Relaxed structures from a DFT study of B on N's site in AlN (P63mc)

They can include metastable forms and reference structures, such as a clean host or a free molecule. Learned potentials proposed many of the starting structures, and made any amorphous part.

A periodic cell (Al32BN31, charge +3, net moment 1 μB), relaxed in DD-RSH-CAM:
64
Lattice="7.7677 2.6908 -4.9791 -1.5535 8.0724 -4.9791 7.7677 2.6908 4.9791" pbc="T T T"
N 7.719 9.862 -8.056
N 4.624 9.843 -8.044
Al 6.176 8.95 -7.438
N 7.719 6.318 -5.62
N 9.292 8.959 -5.553
N 10.838 11.673 -5.569
N 4.63 6.278 -5.544
N 3.083 8.961 -5.545
N 6.176 8.969 -5.546
Al 7.863 4.538 -5.161
Al 9.299 7.158 -5.107
Al 3.073 7.161 -4.973
Al 6.176 7.177 -4.983
Al 10.841 9.862 -4.974
Al 12.413 12.565 -4.969
Al 4.686 4.511 -4.931
Al 4.634 9.847 -4.942
Al 7.733 9.816 -4.946
B 9.331 5.393 -3.42
N 1.52 4.491 -3.06
N 4.635 4.5 -3.052
N 10.646 4.629 -3.102
N 9.321 6.915 -3.1
N 3.044 7.202 -3.071
N 6.167 7.154 -3.07
N 7.742 9.794 -3.069
N 10.838 9.817 -3.073
N 13.941 9.876 -3.067
N 12.45 7.189 -3.049
N 4.609 9.878 -3.048
Al 3.059 3.584 -2.507
Al 1.522 6.273 -2.475
Al 4.598 6.289 -2.457
Al 3.103 8.958 -2.461
Al 6.165 8.962 -2.464
Al 9.298 8.971 -2.468
Al 12.419 8.983 -2.458
Al 10.837 11.605 -2.47
Al 5.951 3.442 -2.371
Al 9.325 3.453 -2.342
Al 7.638 6.363 -2.342
Al 11.011 6.361 -2.328
N 1.566 0.832 -0.646
N 3.109 3.591 -0.618
N 6.192 3.584 -0.562
N 4.625 6.28 -0.572
N 9.295 8.925 -0.599
N 6.176 8.958 -0.577
N 9.297 3.566 -0.52
N 7.731 6.267 -0.523
N 10.887 6.281 -0.509
N 14.024 6.31 -0.516
Al 3.075 1.789 -0.124
Al 4.627 4.502 0.028
Al 6.152 7.186 0.039
Al 9.305 7.169 0.044
Al 7.735 9.834 -0.014
Al 7.739 4.47 0.051
Al 10.866 4.477 0.052
N 7.762 4.47 1.934
N 10.865 4.468 1.929
Al 9.316 3.538 2.45
Al 6.224 3.593 2.53
Al 7.723 6.289 2.452

A periodic cell (Al32BN31, charge +2), relaxed in DD-RSH-CAM:
64
Lattice="7.7677 2.6908 -4.9791 -1.5535 8.0724 -4.9791 7.7677 2.6908 4.9791" pbc="T T T"
N 7.717 9.87 -8.053
N 4.62 9.859 -8.034
Al 6.167 8.958 -7.442
N 7.69 6.346 -5.665
N 9.293 8.945 -5.55
N 10.847 11.673 -5.562
N 4.621 6.282 -5.542
N 3.065 8.966 -5.536
N 6.162 8.974 -5.547
Al 7.954 4.59 -5.097
Al 9.281 7.123 -5.096
Al 3.065 7.167 -4.969
Al 6.172 7.178 -4.987
Al 7.733 9.807 -4.953
Al 10.837 9.858 -4.968
Al 12.423 12.583 -4.959
Al 4.707 4.512 -4.924
Al 4.617 9.852 -4.936
B 9.351 5.4 -3.533
N 1.526 4.49 -3.062
N 10.653 4.617 -3.077
N 9.315 6.919 -3.074
N 6.177 7.143 -3.067
N 3.043 7.2 -3.063
N 7.74 9.777 -3.082
N 10.83 9.823 -3.066
N 13.924 9.883 -3.077
N 4.649 4.496 -3.048
N 12.441 7.184 -3.035
N 4.606 9.878 -3.036
Al 3.079 3.585 -2.51
Al 1.515 6.273 -2.472
Al 4.602 6.282 -2.46
Al 9.291 8.945 -2.473
Al 3.084 8.966 -2.459
Al 6.165 8.951 -2.466
Al 12.41 8.982 -2.457
Al 10.836 11.623 -2.462
Al 6.064 3.51 -2.386
Al 9.247 3.485 -2.345
Al 7.628 6.273 -2.343
Al 10.993 6.347 -2.32
N 1.574 0.795 -0.692
N 3.117 3.597 -0.629
N 4.622 6.278 -0.572
N 9.296 8.921 -0.598
N 6.174 8.954 -0.58
N 6.175 3.576 -0.538
N 9.304 3.559 -0.509
N 7.732 6.273 -0.51
N 10.897 6.28 -0.499
N 14.062 6.332 -0.501
Al 3.034 1.792 -0.111
Al 4.626 4.495 0.031
Al 7.732 4.464 0.038
Al 6.15 7.186 0.035
Al 9.309 7.168 0.045
Al 7.734 9.833 -0.019
Al 10.869 4.473 0.051
N 7.761 4.472 1.917
N 10.861 4.468 1.923
Al 9.313 3.527 2.433
Al 7.715 6.294 2.435
Al 6.235 3.6 2.548

A periodic cell (Al32BN31, charge +1, net moment 3 μB), relaxed in DD-RSH-CAM:
64
Lattice="7.7677 2.6908 -4.9791 -1.5535 8.0724 -4.9791 7.7677 2.6908 4.9791" pbc="T T T"
N 4.641 9.842 -8.051
N 7.796 9.835 -8.05
Al 6.217 8.978 -7.455
N 4.664 6.278 -5.553
N 7.766 6.306 -5.61
N 3.11 8.965 -5.56
N 6.217 8.97 -5.561
N 9.328 8.964 -5.562
N 10.884 11.66 -5.562
Al 7.768 4.486 -5.276
Al 4.66 4.488 -4.977
Al 0.007 7.176 -4.975
Al 3.111 7.175 -4.964
Al 6.213 7.177 -4.977
Al 9.318 7.174 -4.975
Al 4.662 9.845 -4.962
Al 7.772 9.84 -4.959
Al 10.876 9.868 -4.974
Al 12.429 12.563 -4.975
N 1.554 4.479 -3.079
N 4.621 4.48 -3.071
B 7.771 4.485 -3.103
N 10.918 4.478 -3.071
N 3.116 7.172 -3.066
N 6.2 7.215 -3.071
N 9.334 7.207 -3.072
N 12.407 7.185 -3.071
N 4.667 9.872 -3.079
N 7.774 9.857 -3.071
N 10.88 9.865 -3.077
N 13.964 9.882 -3.071
Al 3.075 3.58 -2.474
Al 1.582 6.251 -2.477
Al 4.666 6.277 -2.477
Al 10.87 6.275 -2.476
Al 3.147 8.961 -2.477
Al 6.206 9.004 -2.474
Al 9.342 8.996 -2.476
Al 12.425 8.973 -2.474
Al 10.864 11.632 -2.476
Al 6.026 3.483 -2.4
Al 9.516 3.477 -2.399
Al 7.766 6.496 -2.401
N 1.578 0.884 -0.629
N 3.1 3.582 -0.577
N 4.662 6.28 -0.583
N 10.877 6.278 -0.582
N 13.958 6.269 -0.631
N 6.217 8.981 -0.577
N 9.328 8.972 -0.581
N 6.191 3.579 -0.547
N 9.345 3.575 -0.545
N 7.765 6.306 -0.547
Al 3.112 1.79 0.004
Al 4.635 4.499 0.024
Al 7.767 4.487 -0.013
Al 10.901 4.496 0.02
Al 6.19 7.193 0.024
Al 9.342 7.187 0.017
N 7.765 4.488 1.912
N 10.888 4.487 1.908
Al 6.184 3.586 2.447
Al 9.342 3.577 2.448
Al 7.756 6.308 2.447

A periodic cell (Al32BN31, net moment 2 μB), relaxed in DD-RSH-CAM:
64
Lattice="7.7677 2.6908 -4.9791 -1.5535 8.0724 -4.9791 7.7677 2.6908 4.9791" pbc="T T T"
N 7.816 9.803 -8.063
N 4.643 9.877 -8.04
Al 6.218 8.993 -7.461
N 4.665 6.278 -5.551
N 7.767 6.283 -5.597
N 3.121 8.959 -5.566
N 6.22 8.972 -5.567
N 9.333 8.956 -5.558
N 10.894 11.66 -5.558
Al 7.823 4.454 -5.146
Al 4.664 4.485 -4.973
Al 0.019 7.169 -4.981
Al 3.114 7.174 -4.965
Al 6.218 7.175 -4.973
Al 9.307 7.162 -4.961
Al 4.663 9.852 -4.962
Al 7.775 9.851 -4.979
Al 10.876 9.867 -4.973
Al 12.435 12.579 -4.962
N 1.548 4.471 -3.073
N 4.582 4.489 -3.073
N 10.955 4.477 -3.084
N 3.112 7.174 -3.065
N 6.172 7.245 -3.072
N 9.305 7.189 -3.061
N 12.403 7.19 -3.06
N 4.672 9.881 -3.073
N 7.775 9.858 -3.087
N 10.875 9.868 -3.075
N 13.958 9.884 -3.06
B 7.78 4.481 -3.048
Al 9.475 3.5 -2.5
Al 3.069 3.574 -2.475
Al 1.583 6.243 -2.476
Al 4.662 6.279 -2.481
Al 10.857 6.266 -2.481
Al 3.154 8.964 -2.476
Al 6.208 9.011 -2.476
Al 9.331 8.981 -2.482
Al 12.42 8.976 -2.468
Al 10.871 11.649 -2.482
Al 6.057 3.577 -2.402
Al 7.699 6.423 -2.402
N 1.612 0.865 -0.663
N 3.095 3.579 -0.573
N 9.348 3.574 -0.586
N 4.662 6.279 -0.579
N 10.876 6.275 -0.587
N 13.98 6.28 -0.617
N 6.217 8.986 -0.573
N 9.338 8.965 -0.587
N 6.171 3.575 -0.526
N 7.758 6.325 -0.526
Al 3.124 1.783 -0.002
Al 4.631 4.495 0.034
Al 7.763 4.489 -0.049
Al 10.893 4.488 0
Al 6.192 7.199 0.034
Al 9.336 7.183 0.017
N 7.769 4.486 1.883
N 10.887 4.485 1.892
Al 9.34 3.579 2.437
Al 6.2 3.598 2.459
Al 7.753 6.289 2.458

A periodic cell (Al32BN31, charge -1, net moment 1 μB), relaxed in DD-RSH-CAM:
64
Lattice="7.7677 2.6908 -4.9791 -1.5535 8.0724 -4.9791 7.7677 2.6908 4.9791" pbc="T T T"
N 7.816 9.832 -8.056
N 4.637 9.863 -8.059
Al 6.222 9.002 -7.47
N 4.665 6.279 -5.563
N 7.762 6.275 -5.613
N 9.335 8.949 -5.563
N 3.118 8.957 -5.574
N 6.225 8.974 -5.574
N 10.894 11.651 -5.569
Al 7.758 4.428 -5.067
Al 0.015 7.19 -4.977
Al 3.117 7.176 -4.97
Al 6.229 7.169 -4.977
Al 9.3 7.151 -4.969
Al 7.784 9.849 -4.973
Al 4.664 9.86 -4.986
Al 10.877 9.862 -4.98
Al 12.429 12.578 -4.98
N 1.552 4.48 -3.071
N 4.569 4.492 -3.096
N 10.975 4.483 -3.092
N 3.119 7.174 -3.072
N 6.197 7.229 -3.074
N 9.319 7.205 -3.071
N 12.406 7.198 -3.086
N 4.683 9.867 -3.097
N 7.776 9.856 -3.084
N 10.873 9.872 -3.082
N 13.956 9.888 -3.067
B 7.799 4.484 -3.046
Al 3.074 3.578 -2.479
Al 6.097 3.603 -2.483
Al 9.455 3.566 -2.463
Al 1.577 6.256 -2.48
Al 4.676 6.276 -2.497
Al 10.86 6.269 -2.498
Al 3.159 8.966 -2.489
Al 6.219 8.997 -2.484
Al 9.329 8.982 -2.483
Al 12.421 8.98 -2.482
Al 10.871 11.655 -2.488
Al 7.743 6.365 -2.385
N 1.591 0.874 -0.673
N 13.938 6.256 -0.677
N 3.094 3.579 -0.581
N 6.17 3.572 -0.568
N 4.667 6.28 -0.592
N 10.864 6.273 -0.599
N 6.217 8.993 -0.58
N 9.34 8.975 -0.586
N 9.383 3.555 -0.544
N 7.761 6.357 -0.502
Al 7.775 4.495 -0.125
Al 3.108 1.78 -0.008
Al 4.64 4.489 0.008
Al 10.899 4.485 0.006
Al 6.196 7.207 0.029
Al 9.334 7.193 0.023
Al 12.426 7.169 -0.017
N 7.763 4.487 1.843
N 10.888 4.491 1.895
Al 6.204 3.594 2.424
Al 9.322 3.588 2.428
Al 7.753 6.277 2.446

A periodic cell (Al32BN31, charge -2), relaxed in DD-RSH-CAM:
64
Lattice="7.7677 2.6908 -4.9791 -1.5535 8.0724 -4.9791 7.7677 2.6908 4.9791" pbc="T T T"
N 4.612 9.813 -8.051
N 7.827 9.804 -8.053
Al 3.092 8.953 -7.451
Al 6.217 9.004 -7.468
N 4.663 6.278 -5.554
N 7.761 6.306 -5.636
N 3.106 8.948 -5.555
N 6.219 8.982 -5.566
N 9.34 8.954 -5.558
N 10.899 11.654 -5.558
Al 0.008 7.199 -4.966
Al 3.117 7.172 -4.953
Al 6.23 7.175 -4.977
Al 9.298 7.159 -4.963
Al 4.653 9.854 -4.957
Al 7.785 9.851 -4.96
Al 10.881 9.864 -4.972
Al 12.433 12.588 -4.963
Al 7.764 4.489 -4.95
N 1.563 4.474 -3.071
N 4.583 4.47 -3.079
N 10.96 4.468 -3.075
N 3.131 7.164 -3.058
N 9.344 7.247 -3.073
N 12.4 7.193 -3.067
N 6.189 7.253 -3.079
N 4.676 9.867 -3.071
N 7.772 9.86 -3.067
N 10.872 9.87 -3.073
N 13.953 9.885 -3.067
B 7.77 4.485 -2.959
Al 9.391 3.549 -2.455
Al 3.082 3.574 -2.468
Al 6.151 3.552 -2.456
Al 1.583 6.248 -2.473
Al 4.702 6.257 -2.492
Al 10.848 6.262 -2.489
Al 7.769 6.353 -2.456
Al 3.15 8.962 -2.473
Al 6.215 9 -2.468
Al 9.331 8.993 -2.472
Al 12.42 8.975 -2.475
N 1.573 0.887 -0.655
N 13.957 6.273 -0.656
N 3.085 3.577 -0.568
N 4.669 6.276 -0.583
N 10.867 6.271 -0.587
N 6.214 8.996 -0.568
N 9.341 8.984 -0.576
N 6.124 3.541 -0.526
N 9.407 3.541 -0.525
N 7.765 6.381 -0.526
Al 7.763 4.489 -0.257
Al 3.092 1.778 0.013
Al 4.633 4.481 0.026
Al 10.899 4.48 0.019
Al 6.206 7.203 0.026
Al 9.329 7.192 0.021
Al 12.438 7.164 0.002
N 7.759 4.492 1.81
N 10.882 4.486 1.911
Al 6.217 3.606 2.434
Al 9.299 3.602 2.436
Al 7.755 6.271 2.434
